Relaxed structures from a DFT study of interstitial F in GaAs (F-43m)

They can include metastable forms and reference structures, such as a clean host or a free molecule. Learned potentials proposed many of the starting structures, and made any amorphous part.

A periodic cell (As27FGa27, charge -1), relaxed in r2SCAN:
55
Lattice="-8.502 0 8.502 0 8.502 8.502 -8.502 8.502 0" pbc="T T T"
Ga -0.021 0.016 0.02
Ga -2.852 2.852 0.034
Ga -5.689 5.687 0.041
Ga -2.846 0.053 2.846
Ga -5.687 2.845 2.846
Ga -0.04 2.849 2.848
Ga -8.497 5.684 2.85
Ga -2.85 5.68 2.85
Ga -5.682 8.506 2.853
As -4.264 4.258 4.27
As -7.101 7.107 4.276
As -9.919 9.928 4.281
Ga -5.691 0.051 5.694
Ga -8.503 2.85 5.685
Ga -5.682 5.679 5.686
Ga -0.042 5.686 5.69
Ga -8.521 8.503 5.729
Ga -2.852 8.506 5.682
Ga -11.345 11.345 5.69
As -9.976 7.039 7.048
As -7.104 4.273 7.108
As -4.271 7.107 7.107
As -12.756 9.927 7.118
As -7.063 9.949 7.069
As -9.923 12.757 7.116
Ga -5.684 2.847 8.503
Ga -8.511 5.733 8.521
Ga -2.846 5.682 8.498
Ga -11.307 8.492 8.502
Ga -5.729 8.498 8.528
Ga -8.505 11.302 8.509
As -9.929 4.278 9.927
As -12.761 7.109 9.933
As -15.602 9.938 9.941
As -9.935 9.927 9.945
As -4.278 9.93 9.921
As -12.751 12.753 9.876
As -7.111 12.759 9.928
As -9.94 15.601 9.943
As -7.033 7.03 9.993
Ga -8.493 8.486 11.312
Ga -11.375 11.378 11.378
Ga -14.065 14.075 11.47
As -9.932 7.108 12.763
As -12.761 9.893 12.763
As -7.113 9.93 12.761
As -15.678 12.765 12.775
F -12.791 12.82 12.789
As -9.877 12.759 12.757
As -12.767 15.701 12.771
Ga -14.12 11.427 14.118
Ga -11.455 14.095 14.081
As -9.939 9.94 15.603
As -15.603 15.603 15.604
As -12.775 12.772 15.671

A periodic cell (As27FGa27, charge +1), relaxed in r2SCAN:
55
Lattice="-8.502 0 8.502 0 8.502 8.502 -8.502 8.502 0" pbc="T T T"
F -8.166 9.927 2.308
Ga -2.814 0.029 2.822
Ga -2.813 5.616 2.848
Ga -8.462 5.694 2.795
Ga -0.329 3.04 3.149
As -7.07 7.174 4.173
As -4.279 4.253 4.269
As -10.097 9.929 4.434
Ga -5.671 5.762 5.609
Ga -8.513 14.087 5.623
Ga -8.491 8.532 5.657
Ga -5.637 11.291 5.661
Ga -2.992 2.86 5.821
As -7.107 4.339 7.006
As -9.905 7.09 7.062
As -4.223 7.105 7.069
As -7.071 9.916 7.08
As -9.933 12.742 7.109
As -12.88 9.843 7.212
Ga -5.635 3.113 8.47
Ga -8.491 5.704 8.497
Ga -2.763 5.754 8.508
Ga -11.298 8.471 8.519
Ga -5.644 8.507 8.486
Ga -8.489 11.33 8.497
As -15.169 9.673 9.497
As -9.914 4.247 9.887
As -12.67 6.978 9.886
As -7.064 7.093 9.905
As -9.896 9.909 9.913
As -4.237 9.921 9.91
As -7.067 12.746 9.905
As -12.666 12.834 9.946
As -9.833 15.674 9.904
Ga -5.657 5.694 11.323
Ga -13.996 8.437 11.286
Ga -8.486 8.489 11.326
Ga -11.291 11.336 11.324
Ga -5.659 11.332 11.326
As -9.892 7.05 12.731
As -12.699 9.914 12.729
As -7.068 9.908 12.736
As -15.539 12.711 12.733
As -9.878 12.781 12.717
As -12.722 15.586 12.734
Ga -11.294 8.484 14.146
Ga -5.681 8.458 14.13
Ga -8.478 11.341 14.125
Ga -11.31 14.162 14.146
As -9.872 9.919 15.544
As -15.553 15.449 15.482
As -12.702 12.714 15.551
Ga -8.43 8.414 16.813
Ga -11.308 11.297 16.987
Ga -14.133 14.11 16.97

A periodic cell (As27FGa27, atomic moments summing to 0.6 μB), relaxed in r2SCAN:
55
Lattice="-8.502 0 8.502 0 8.502 8.502 -8.502 8.502 0" pbc="T T T"
F -8.123 9.956 2.302
Ga -2.821 0.035 2.84
Ga -5.661 2.85 2.834
Ga -8.484 5.689 2.818
Ga -0.271 3.009 3.091
As -7.088 7.136 4.225
As -4.255 4.273 4.253
As -10.059 9.948 4.398
Ga -5.673 5.723 5.635
Ga -8.489 2.835 5.653
Ga -11.318 5.67 5.651
Ga -8.503 8.539 5.66
Ga -2.923 2.873 5.759
As -7.096 4.306 7.043
As -9.915 7.105 7.069
As -4.235 7.098 7.077
As -12.79 9.934 7.12
As -7.077 9.932 7.082
As -9.916 12.769 7.09
Ga -5.647 2.989 8.48
Ga -8.489 5.707 8.483
Ga -2.793 5.721 8.51
Ga -11.337 8.499 8.498
Ga -5.65 8.52 8.49
Ga -8.499 11.351 8.5
As -15.004 9.442 9.348
As -9.898 4.251 9.877
As -12.668 6.995 9.91
As -7.071 7.106 9.909
As -9.913 9.922 9.908
As -4.24 9.933 9.917
As -12.707 12.807 9.928
As -7.071 12.762 9.911
As -9.886 15.637 9.924
Ga -11.295 5.625 11.322
Ga -5.651 5.7 11.321
Ga -14.065 8.422 11.316
Ga -8.495 8.512 11.329
Ga -11.322 11.338 11.325
As -9.89 7.058 12.733
As -12.723 9.897 12.73
As -7.07 9.921 12.747
As -15.54 12.727 12.722
As -9.897 12.762 12.735
As -12.736 15.601 12.747
Ga -16.983 14.11 14.122
Ga -11.304 8.484 14.15
Ga -14.143 11.305 14.154
Ga -14.166 16.996 14.167
As -15.573 15.487 15.496
As -9.885 9.899 15.568
As -12.72 12.729 15.56
Ga -16.968 16.916 16.898
Ga -11.312 11.31 16.985
Ga -14.14 14.149 16.977

A periodic cell (As27FGa27, charge +1), relaxed in r2SCAN:
55
Lattice="-8.502 0 8.502 0 8.502 8.502 -8.502 8.502 0" pbc="T T T"
Ga -8.498 8.5 0.013
Ga -11.319 8.496 2.825
Ga -5.78 8.523 2.981
As -4.22 4.23 4.232
As -9.917 9.949 4.225
As -7.145 7.024 4.348
Ga -5.608 5.626 5.68
Ga -2.836 8.499 5.677
Ga -8.452 8.654 5.664
Ga -11.304 11.35 5.672
As -9.544 6.767 6.755
As -6.958 4.115 7.06
As -4.234 7.07 7.095
As -12.726 9.873 7.061
As -7.045 9.96 7.141
As -9.911 12.765 7.089
F -10.627 7.215 8.275
Ga -11.302 2.83 8.494
Ga -8.306 5.511 8.481
Ga -14.176 5.698 8.513
Ga -5.631 8.493 8.51
Ga -14.116 11.26 8.53
Ga -8.508 11.371 8.512
Ga -11.329 14.159 8.515
Ga -11.659 8.77 8.89
As -9.901 4.281 9.88
As -7.06 7.067 9.892
As -4.219 9.925 9.915
As -12.737 12.725 9.925
As -7.065 12.751 9.925
As -9.91 15.577 9.922
As -15.592 9.906 9.95
As -9.887 9.954 9.98
As -12.902 7.089 10.093
Ga -8.496 2.873 11.318
Ga -11.307 5.687 11.333
Ga -8.493 8.456 11.333
Ga -5.651 11.319 11.329
Ga -14.161 14.149 11.327
Ga -8.507 14.151 11.321
Ga -11.345 11.33 11.372
As -7.055 9.875 12.733
As -9.876 12.686 12.729
As -12.734 15.572 12.732
As -9.914 7.087 12.766
As -12.77 9.931 12.801
As -15.573 12.753 12.759
Ga -11.338 14.087 14.06
Ga -8.467 11.274 14.162
Ga -14.147 11.39 14.212
Ga -16.995 14.167 14.164
Ga -14.171 16.952 14.165
As -9.905 9.901 15.586
As -12.707 12.798 15.623
As -15.597 15.582 15.594

A periodic cell (As27FGa27, charge +1), relaxed in r2SCAN:
55
Lattice="-8.502 0 8.502 0 8.502 8.502 -8.502 8.502 0" pbc="T T T"
Ga -5.64 2.831 2.808
Ga -0.004 2.849 2.848
Ga -5.635 8.479 2.843
As -4.225 4.251 4.223
As -7.076 7.083 4.241
As -9.906 9.907 4.242
Ga -2.818 2.843 5.63
Ga -5.636 5.663 5.626
Ga -8.489 8.498 5.663
Ga -5.66 11.311 5.718
Ga -8.497 14.195 5.707
As -7.096 4.273 7.02
As -4.244 7.105 7.05
As -12.708 9.889 7.024
As -9.91 7.072 7.059
As -7.08 9.889 7.113
As -9.881 12.726 7.085
Ga -2.454 6.035 8.225
Ga -5.678 2.81 8.324
Ga -8.344 0.138 8.457
Ga -11.302 2.846 8.484
Ga -14.14 5.679 8.487
Ga -8.497 5.664 8.483
Ga -11.318 8.488 8.484
Ga -5.636 8.493 8.519
Ga -8.472 11.327 8.534
F -11.849 13.752 9.773
As -9.894 4.254 9.912
As -12.728 7.089 9.911
As -7.065 7.053 9.903
As -9.908 9.892 9.914
As -4.218 9.926 9.895
As -7.051 12.76 9.904
As -9.722 15.758 9.898
As -15.485 10.001 9.961
As -13.095 12.368 10.224
Ga -11.309 5.675 11.323
Ga -8.472 8.482 11.322
Ga -2.804 8.51 11.29
Ga -8.475 14.172 11.295
Ga -11.309 11.187 11.433
Ga -14.306 14.14 11.446
As -7.053 9.913 12.716
As -9.925 12.757 12.696
As -12.715 15.541 12.681
As -9.891 7.079 12.751
As -12.753 9.853 12.831
As -15.643 12.72 12.857
Ga -5.621 8.477 14.093
Ga -8.492 11.338 14.097
Ga -11.327 14.154 14.146
Ga -11.286 8.494 14.18
As -9.873 9.95 15.563
As -12.731 12.753 15.58
As -15.527 15.615 15.566

A periodic cell (As64FGa64, charge -1), relaxed in r2SCAN:
129
Lattice="-11.336 0 11.336 0 11.336 11.336 -11.336 11.336 0" pbc="T T T"
Ga -5.663 5.669 0.022
Ga -8.504 8.509 0.021
Ga -2.836 0 2.836
As -7.083 7.087 4.247
As -9.918 9.92 4.25
As -12.752 12.756 4.25
As -4.252 4.253 4.252
Ga -5.658 0.035 5.657
Ga -5.669 5.67 5.669
Ga -0.023 5.667 5.662
Ga -14.151 8.506 5.666
Ga -8.501 8.502 5.668
Ga -11.335 11.34 5.67
Ga -14.167 14.173 5.672
Ga -8.5 14.16 5.667
As -7.085 4.248 7.084
As -9.921 7.088 7.086
As -4.246 7.087 7.084
As -12.751 9.93 7.084
As -7.084 9.921 7.084
As -15.573 12.758 7.086
As -9.924 12.755 7.084
As -12.753 15.581 7.086
Ga -8.508 0.032 8.508
Ga -14.151 5.672 8.502
Ga -8.5 5.67 8.5
Ga -11.342 8.506 8.503
Ga -5.667 8.502 8.501
Ga -0.022 8.51 8.504
Ga -14.184 11.321 8.522
Ga -8.501 11.343 8.501
Ga -17.002 14.166 8.502
Ga -11.325 14.182 8.519
Ga -5.667 14.159 8.5
Ga -14.164 17.006 8.503
As -9.916 4.252 9.916
As -12.751 7.089 9.928
As -7.085 7.088 9.922
As -15.624 9.879 9.875
As -9.915 9.918 9.915
As -4.249 9.92 9.918
As -18.418 12.758 9.929
As -12.752 12.752 9.917
As -7.085 12.755 9.924
As -15.588 15.591 9.917
As -9.889 15.613 9.889
As -12.753 18.423 9.926
Ga -11.332 0 11.333
Ga -14.173 2.842 11.332
Ga -11.335 5.672 11.335
Ga -14.184 8.527 11.319
Ga -8.502 8.504 11.342
Ga -16.982 11.318 11.315
Ga -11.337 11.336 11.336
Ga -5.67 11.34 11.335
Ga -19.832 14.173 11.338
Ga -14.168 14.169 11.334
Ga -8.519 14.181 11.325
Ga -17.001 17.006 11.34
Ga -11.32 16.989 11.32
Ga -14.168 19.836 11.337
As -7.085 9.93 12.75
As -15.586 12.748 12.746
As -12.746 15.586 12.747
As -12.752 4.254 12.753
As -15.575 7.091 12.753
As -9.929 7.089 12.751
As -18.419 9.932 12.754
As -12.75 9.916 12.753
As -21.254 12.756 12.752
As -9.917 12.751 12.752
As -4.249 12.756 12.752
As -18.418 15.582 12.751
As -7.087 15.582 12.752
As -15.578 18.422 12.752
As -9.927 18.422 12.754
As -12.753 21.258 12.752
Ga -8.502 5.671 14.149
Ga -11.332 2.84 14.173
Ga -14.17 5.674 14.169
Ga -17.003 8.505 14.163
Ga -11.317 8.527 14.188
Ga -5.665 8.507 14.15
Ga -19.834 11.341 14.169
Ga -14.167 11.336 14.167
Ga -8.523 11.32 14.185
Ga -16.986 14.174 14.171
Ga -11.334 14.168 14.168
Ga -5.671 14.174 14.166
Ga -14.171 16.989 14.171
Ga -8.502 17.006 14.165
Ga -11.337 19.837 14.168
As -18.409 18.414 15.521
As -12.755 7.089 15.575
As -15.588 9.919 15.588
As -9.872 9.878 15.627
As -12.746 12.747 15.586
As -18.418 12.756 15.579
As -7.086 12.759 15.573
As -21.251 15.593 15.587
As -15.595 15.598 15.596
As -9.917 15.591 15.588
As -12.752 18.422 15.577
As -15.587 21.256 15.587
Ga -14.163 8.505 17.003
Ga -17.002 11.342 17.002
Ga -11.314 11.318 16.982
Ga -14.17 14.173 16.987
Ga -8.502 14.166 17.002
Ga -17.036 17.042 17.034
Ga -11.339 17.007 17.002
Ga -19.732 19.745 17.11
As -12.755 9.932 18.419
As -15.579 12.755 18.418
As -9.929 12.759 18.419
As -18.415 15.541 18.416
As -12.751 15.583 18.418
As -21.332 18.418 18.423
As -15.526 18.414 18.41
F -18.448 18.485 18.435
As -18.416 21.355 18.419
Ga -17.103 19.754 19.74
Ga -14.17 11.342 19.834
Ga -11.339 14.173 19.833
Ga -19.776 17.079 19.773
As -12.753 12.756 21.256
As -15.588 15.594 21.251
As -18.423 18.419 21.327
As -21.253 21.257 21.253

A periodic cell (As64FGa64, charge +1), relaxed in r2SCAN:
129
Lattice="-11.336 0 11.336 0 11.336 11.336 -11.336 11.336 0" pbc="T T T"
F -10.886 12.951 2.296
Ga -2.846 0.031 2.844
Ga -5.689 2.845 2.851
Ga -2.882 5.698 2.859
Ga -5.638 8.449 2.862
Ga -0.366 3.139 3.193
As -9.94 9.953 4.232
As -4.292 4.27 4.279
As -7.116 7.092 4.265
As -12.917 12.785 4.41
Ga -5.704 5.688 5.693
Ga -0.027 5.69 5.704
Ga -14.172 8.505 5.667
Ga -8.528 8.529 5.668
Ga -2.855 8.505 5.686
Ga -5.674 11.335 5.68
Ga -11.354 11.369 5.68
Ga -8.52 14.143 5.686
Ga -2.964 2.877 5.795
As -7.112 4.255 7.104
As -9.937 7.101 7.082
As -4.274 7.094 7.105
As -12.758 9.923 7.084
As -7.1 9.926 7.09
As -9.939 12.756 7.106
As -12.784 15.605 7.122
As -15.664 12.743 7.158
Ga -5.718 2.846 8.545
Ga -8.518 5.695 8.501
Ga -2.863 5.685 8.534
Ga -0.031 8.444 8.463
Ga -11.349 8.509 8.51
Ga -5.685 8.514 8.517
Ga -14.174 11.337 8.508
Ga -8.51 11.339 8.514
Ga -2.843 11.334 8.508
Ga -11.356 14.18 8.519
Ga -5.673 14.16 8.506
Ga -8.507 16.977 8.495
As -9.952 4.28 9.913
As -12.765 7.084 9.922
As -7.101 7.094 9.931
As -15.584 9.907 9.911
As -9.932 9.925 9.923
As -4.258 9.927 9.93
As -18.449 12.71 9.944
As -12.766 12.754 9.926
As -7.093 12.755 9.927
As -15.611 15.588 9.94
As -9.929 15.587 9.928
As -12.77 18.426 9.943
Ga -8.45 2.949 11.282
Ga -5.669 5.695 11.347
Ga -14.172 8.502 11.343
Ga -8.511 8.519 11.341
Ga -16.978 11.315 11.343
Ga -11.345 11.341 11.342
Ga -5.68 11.339 11.343
Ga -14.18 14.17 11.343
Ga -8.513 14.168 11.343
Ga -11.346 17.002 11.343
Ga -5.667 16.978 11.334
Ga -8.487 19.781 11.319
Ga -11.34 5.699 11.354
Ga -2.836 8.527 11.356
Ga -2.85 14.144 11.353
As -20.895 12.396 12.386
As -12.813 4.302 12.747
As -15.593 7.073 12.743
As -18.345 9.82 12.725
As -9.932 7.109 12.763
As -12.762 9.922 12.758
As -7.093 9.925 12.761
As -15.591 12.749 12.761
As -9.928 12.753 12.758
As -4.274 12.758 12.769
As -18.415 15.617 12.782
As -12.76 15.582 12.757
As -7.097 15.587 12.757
As -15.587 18.437 12.766
As -9.924 18.418 12.755
As -12.735 21.287 12.764
Ga -8.521 5.699 14.168
Ga -11.357 8.513 14.187
Ga -5.676 8.511 14.177
Ga -19.691 11.205 14.181
Ga -14.177 11.33 14.18
Ga -8.512 11.341 14.174
Ga -16.999 14.167 14.175
Ga -11.344 14.168 14.175
Ga -14.17 17.007 14.169
Ga -8.513 17.001 14.176
Ga -11.338 19.838 14.167
As -12.771 7.092 15.602
As -15.598 9.916 15.596
As -9.927 9.922 15.591
As -12.76 12.75 15.59
As -18.423 12.753 15.583
As -7.097 12.755 15.595
As -21.248 15.628 15.636
As -15.585 15.588 15.586
As -9.926 15.583 15.592
As -18.424 18.421 15.592
As -12.756 18.425 15.587
As -15.586 21.26 15.587
Ga -8.513 8.499 17
Ga -11.349 11.33 17.006
Ga -5.677 11.337 17.001
Ga -14.174 14.167 17.004
Ga -8.514 14.169 17.011
Ga -17.008 16.996 17.002
Ga -11.34 17.006 17.002
As -12.764 9.916 18.426
As -9.931 12.748 18.421
As -15.588 12.752 18.424
As -18.421 15.57 18.411
As -12.758 15.588 18.417
As -21.251 18.404 18.417
As -15.585 18.412 18.413
As -18.415 21.239 18.41
Ga -8.508 11.315 19.804
Ga -11.344 14.168 19.829
Ga -14.174 16.997 19.838
Ga -17.001 19.825 19.83
As -18.406 18.385 21.234
As -21.223 21.146 21.163
As -12.745 12.753 21.257
As -15.578 15.569 21.255
Ga -11.34 11.191 22.509

A periodic cell (As64FGa64, atomic moments summing to 0.6 μB), relaxed in r2SCAN:
129
Lattice="-11.336 0 11.336 0 11.336 11.336 -11.336 11.336 0" pbc="T T T"
F -11.015 12.793 2.344
Ga -5.678 2.834 2.848
Ga -2.855 5.667 2.847
Ga -5.629 8.442 2.84
Ga -11.331 8.507 2.829
Ga -14.17 11.358 2.858
Ga -0.318 3.002 3.133
As -9.936 9.952 4.24
As -4.283 4.264 4.276
As -7.1 7.089 4.255
As -12.94 12.778 4.441
Ga -5.698 5.683 5.683
Ga -8.522 8.524 5.656
Ga -2.837 8.498 5.675
Ga -5.662 11.323 5.666
Ga -11.361 11.361 5.677
Ga -8.509 14.139 5.67
Ga -11.345 16.99 5.677
Ga -2.964 2.87 5.8
As -7.093 4.247 7.092
As -9.921 7.092 7.076
As -4.256 7.083 7.091
As -12.755 9.912 7.09
As -7.089 9.917 7.084
As -15.644 12.725 7.14
As -9.929 12.749 7.1
As -12.774 15.598 7.117
Ga -5.675 2.835 8.508
Ga -8.505 5.683 8.492
Ga -11.341 8.492 8.504
Ga -5.667 8.505 8.504
Ga -14.174 11.322 8.511
Ga -8.503 11.33 8.507
Ga -2.826 11.324 8.505
Ga -5.661 14.148 8.498
Ga -11.348 14.17 8.515
Ga -14.182 17.018 8.531
Ga -8.495 16.978 8.495
Ga -11.34 19.77 8.454
As -9.931 4.271 9.903
As -12.756 7.072 9.923
As -7.085 7.087 9.92
As -15.586 9.899 9.92
As -9.926 9.913 9.921
As -4.248 9.917 9.927
As -18.395 12.748 9.892
As -12.759 12.742 9.924
As -7.087 12.748 9.925
As -15.592 15.583 9.926
As -9.92 15.583 9.922
As -12.754 18.423 9.933
Ga -8.429 2.922 11.263
Ga -11.332 5.672 11.349
Ga -5.655 5.683 11.338
Ga -14.172 8.487 11.34
Ga -8.501 8.504 11.336
Ga -17.002 11.319 11.333
Ga -11.341 11.328 11.342
Ga -5.668 11.331 11.341
Ga -2.831 14.14 11.346
Ga -14.175 14.164 11.339
Ga -8.506 14.165 11.341
Ga -11.337 17.001 11.341
Ga -5.658 16.977 11.33
Ga -14.153 19.859 11.356
As -20.705 12.283 12.214
As -15.575 7.052 12.748
As -18.341 9.827 12.747
As -12.785 4.269 12.754
As -9.922 7.091 12.758
As -12.759 9.908 12.755
As -7.084 9.913 12.76
As -15.589 12.741 12.75
As -9.921 12.744 12.756
As -4.259 12.75 12.768
As -18.4 15.605 12.762
As -12.754 15.579 12.754
As -7.087 15.583 12.756
As -15.575 18.428 12.755
As -9.915 18.418 12.75
As -12.735 21.285 12.764
Ga -8.512 5.667 14.162
Ga -11.346 8.498 14.18
Ga -19.739 11.245 14.162
Ga -14.174 11.327 14.172
Ga -8.507 11.328 14.175
Ga -16.998 14.157 14.17
Ga -11.338 14.163 14.172
Ga -14.165 17.002 14.17
Ga -8.506 17.001 14.172
Ga -17.005 19.826 14.174
As -12.759 7.074 15.594
As -15.584 9.9 15.584
As -9.92 9.908 15.593
As -18.416 12.738 15.582
As -12.753 12.743 15.587
As -7.09 12.743 15.593
As -21.254 15.584 15.601
As -15.582 15.579 15.583
As -9.919 15.579 15.588
As -18.424 18.404 15.587
As -12.749 18.422 15.584
As -15.588 21.245 15.587
Ga -11.337 11.327 17.008
Ga -14.167 14.161 17.003
Ga -8.505 14.165 17.008
Ga -17.003 16.988 17.002
Ga -11.335 17.002 17
Ga -19.841 19.82 17.004
Ga -14.171 19.83 17.006
Ga -17.012 22.655 17.005
As -12.748 9.903 18.42
As -15.577 12.735 18.417
As -9.915 12.741 18.423
As -18.417 15.56 18.412
As -12.748 15.579 18.417
As -21.248 18.377 18.4
As -15.586 18.406 18.419
As -18.421 21.233 18.418
Ga -11.334 14.157 19.833
Ga -14.168 16.989 19.837
Ga -17.002 19.82 19.837
Ga -19.832 22.653 19.833
As -18.409 18.389 21.246
As -21.243 21.151 21.164
As -12.738 12.738 21.258
As -15.575 15.56 21.252
Ga -22.647 22.571 22.567
Ga -19.821 19.812 22.657

A periodic cell (As64FGa64, charge +1), relaxed in r2SCAN:
129
Lattice="-11.336 0 11.336 0 11.336 11.336 -11.336 11.336 0" pbc="T T T"
Ga -2.83 2.832 0.002
Ga -8.509 8.5 0.009
Ga -0.004 2.836 2.837
Ga -2.822 5.658 2.841
Ga -5.712 8.504 2.89
As -4.232 4.228 4.246
As -9.943 9.944 4.237
As -7.116 7.036 4.295
As -12.754 12.746 4.253
Ga -8.446 8.629 5.628
Ga -5.628 5.635 5.675
Ga -2.837 8.499 5.68
Ga -11.327 11.358 5.679
Ga -14.161 14.157 5.68
Ga -11.338 17.002 5.676
As -9.544 6.739 6.733
As -6.974 4.123 7.053
As -4.25 7.077 7.093
As -12.782 9.931 7.063
As -7.068 9.951 7.127
As -15.565 12.714 7.086
As -9.928 12.771 7.095
As -12.755 15.583 7.092
F -10.667 7.262 8.194
Ga -11.323 2.832 8.5
Ga -8.319 5.51 8.488
Ga -14.187 5.693 8.513
Ga -17.019 8.502 8.521
Ga -5.656 8.492 8.511
Ga -19.838 11.328 8.509
Ga -14.185 11.33 8.525
Ga -8.519 11.366 8.509
Ga -16.95 14.094 8.532
Ga -11.349 14.173 8.52
Ga -5.676 14.177 8.514
Ga -14.171 16.994 8.51
Ga -8.509 17.003 8.511
Ga -11.339 19.832 8.509
Ga -11.687 8.794 8.868
As -9.917 4.281 9.89
As -7.086 7.075 9.906
As -15.616 9.926 9.946
As -4.246 9.918 9.921
As -18.433 12.747 9.937
As -12.762 12.749 9.934
As -7.088 12.753 9.932
As -15.588 15.577 9.927
As -9.923 15.584 9.929
As -12.756 18.413 9.924
As -9.914 9.975 9.983
As -12.907 7.098 10.074
Ga -11.336 0.002 11.335
Ga -8.515 2.855 11.329
Ga -11.332 5.693 11.338
Ga -8.518 8.472 11.341
Ga -5.668 11.327 11.337
Ga -14.181 14.163 11.35
Ga -8.51 14.166 11.344
Ga -17.006 16.996 11.339
Ga -11.343 16.995 11.342
Ga -5.677 16.997 11.34
Ga -14.167 19.833 11.337
Ga -17.029 11.337 11.364
Ga -11.358 11.365 11.392
Ga -14.287 8.535 11.462
As -12.743 4.253 12.744
As -7.085 9.895 12.738
As -21.261 12.767 12.747
As -15.585 18.415 12.75
As -15.655 7.067 12.83
As -9.928 7.086 12.771
As -18.438 9.911 12.78
As -12.78 9.934 12.796
As -9.914 12.743 12.771
As -4.247 12.745 12.751
As -15.599 12.751 12.77
As -18.426 15.588 12.756
As -12.757 15.576 12.759
As -7.081 15.573 12.755
As -9.923 18.414 12.757
As -12.75 21.254 12.752
Ga -11.351 8.503 14.185
Ga -14.195 11.346 14.21
Ga -8.497 11.303 14.167
Ga -19.844 11.36 14.165
Ga -11.36 14.127 14.157
Ga -17.009 14.175 14.179
Ga -5.663 14.153 14.171
Ga -19.84 17 14.176
Ga -14.178 16.993 14.168
Ga -8.511 16.982 14.15
Ga -17.005 19.825 14.169
Ga -11.34 19.83 14.163
Ga -14.167 22.663 14.17
As -9.893 15.505 15.531
As -12.759 7.082 15.598
As -15.609 9.917 15.619
As -9.923 9.911 15.594
As -7.067 12.713 15.575
As -18.427 12.76 15.596
As -12.767 12.756 15.617
As -21.261 15.587 15.591
As -15.59 15.591 15.598
As -18.426 18.419 15.589
As -12.753 18.416 15.581
As -15.576 21.234 15.584
Ga -11.352 16.897 16.879
Ga -11.339 11.327 17.011
Ga -17 11.366 17.022
Ga -8.484 14.113 16.992
Ga -19.841 14.18 17.007
Ga -14.166 14.198 17.028
Ga -17.017 17.001 17.008
Ga -19.842 19.83 17.01
Ga -14.187 19.803 17.011
Ga -16.994 22.64 17.008
As -12.755 9.916 18.43
As -9.918 12.742 18.425
As -15.58 12.773 18.439
As -18.427 15.588 18.43
As -12.731 15.619 18.445
As -21.258 18.417 18.428
As -15.609 18.42 18.433
As -18.424 21.247 18.428
Ga -14.166 11.339 19.843
As -12.746 12.76 21.254
As -15.584 15.588 21.261
As -18.429 18.417 21.268
As -21.258 21.252 21.261

A periodic cell (As64FGa64, charge +1), relaxed in r2SCAN:
129
Lattice="-11.336 0 11.336 0 11.336 11.336 -11.336 11.336 0" pbc="T T T"
Ga -5.662 5.666 0.007
Ga -8.507 8.509 0.01
Ga -5.664 2.838 2.829
Ga -8.506 5.667 2.837
Ga -2.826 5.666 2.842
Ga -11.331 8.504 2.832
Ga -8.508 11.343 2.846
Ga -5.673 8.498 2.852
As -12.748 12.758 4.235
As -4.252 4.257 4.254
As -7.09 7.08 4.262
As -9.916 9.918 4.257
Ga -2.823 2.83 5.643
Ga -11.343 11.345 5.644
Ga -5.671 5.664 5.678
Ga -8.506 8.499 5.679
Ga -2.839 8.491 5.704
Ga -5.677 11.331 5.704
As -12.764 15.634 7.04
As -7.091 4.247 7.088
As -9.924 7.081 7.089
As -4.255 7.066 7.111
As -12.729 9.902 7.058
As -7.099 9.913 7.11
As -9.883 12.735 7.062
As -15.606 12.779 7.056
Ga -10.98 14.533 8.213
Ga -14.226 11.283 8.379
Ga -8.499 0.006 8.505
Ga -11.334 2.836 8.508
Ga -5.68 2.835 8.51
Ga -14.164 5.671 8.504
Ga -8.507 5.663 8.506
Ga -16.958 8.549 8.5
Ga -11.335 8.491 8.512
Ga -5.67 8.496 8.517
Ga -8.49 11.343 8.537
Ga -2.831 11.339 8.511
Ga -14.155 17.007 8.53
F -11.887 13.731 9.743
As -9.919 4.252 9.928
As -12.751 7.084 9.929
As -7.088 7.076 9.925
As -9.926 9.913 9.927
As -4.25 9.92 9.922
As -18.424 12.757 9.929
As -7.066 12.762 9.922
As -15.585 15.571 9.923
As -9.761 15.742 9.907
As -12.743 18.435 9.918
As -15.56 9.951 9.968
As -13.125 12.377 10.27
Ga -14.165 2.837 11.339
Ga -11.331 5.668 11.346
Ga -8.498 8.495 11.345
Ga -2.833 8.505 11.337
Ga -22.667 11.34 11.339
Ga -5.66 11.335 11.341
Ga -19.838 14.175 11.348
Ga -8.491 14.175 11.313
Ga -17.002 17.001 11.341
Ga -11.329 17.013 11.31
Ga -14.166 8.475 11.362
Ga -17.038 11.34 11.364
Ga -11.329 11.186 11.467
Ga -14.334 14.157 11.479
As -9.94 12.762 12.725
As -12.743 15.557 12.716
As -15.58 18.418 12.749
As -12.75 4.255 12.758
As -15.594 7.078 12.772
As -9.915 7.085 12.765
As -18.434 9.912 12.775
As -7.084 9.922 12.75
As -21.253 12.757 12.76
As -4.246 12.757 12.754
As -18.417 15.589 12.764
As -7.09 15.588 12.754
As -9.923 18.415 12.754
As -12.747 21.255 12.751
As -12.783 9.842 12.854
As -15.68 12.717 12.869
Ga -8.508 11.348 14.147
Ga -14.152 16.991 14.143
Ga -11.324 2.847 14.17
Ga -11.315 8.468 14.225
Ga -5.663 8.502 14.163
Ga -14.187 11.317 14.234
Ga -2.831 11.332 14.16
Ga -17.047 14.191 14.239
Ga -11.347 14.161 14.169
Ga -19.827 17.011 14.175
As -12.76 7.085 15.61
As -15.604 9.9 15.631
As -9.909 9.937 15.587
As -18.433 12.747 15.622
As -12.753 12.754 15.601
As -7.093 12.762 15.571
As -21.244 15.597 15.591
As -15.568 15.599 15.589
As -9.926 15.581 15.58
As -18.41 18.431 15.588
As -12.744 18.409 15.571
As -15.583 21.258 15.579
Ga -11.314 5.705 16.986
Ga -8.481 8.528 16.996
Ga -11.333 11.337 17.014
Ga -5.676 11.341 16.977
Ga -19.814 14.192 17.003
Ga -14.171 14.172 17.015
Ga -8.507 14.169 17
Ga -16.975 17.026 16.998
Ga -11.336 16.999 17.001
Ga -14.163 19.829 16.976
As -12.75 9.922 18.43
As -15.585 12.756 18.433
As -9.917 12.757 18.426
As -18.388 15.613 18.413
As -12.749 15.589 18.424
As -15.566 18.442 18.426
As -21.23 18.452 18.411
As -18.402 21.275 18.426
Ga -11.321 8.513 19.836
Ga -16.992 14.186 19.839
Ga -19.716 17.126 19.809
As -12.749 12.756 21.261
As -15.579 15.596 21.261
As -18.351 18.495 21.275
As -21.248 21.261 21.259
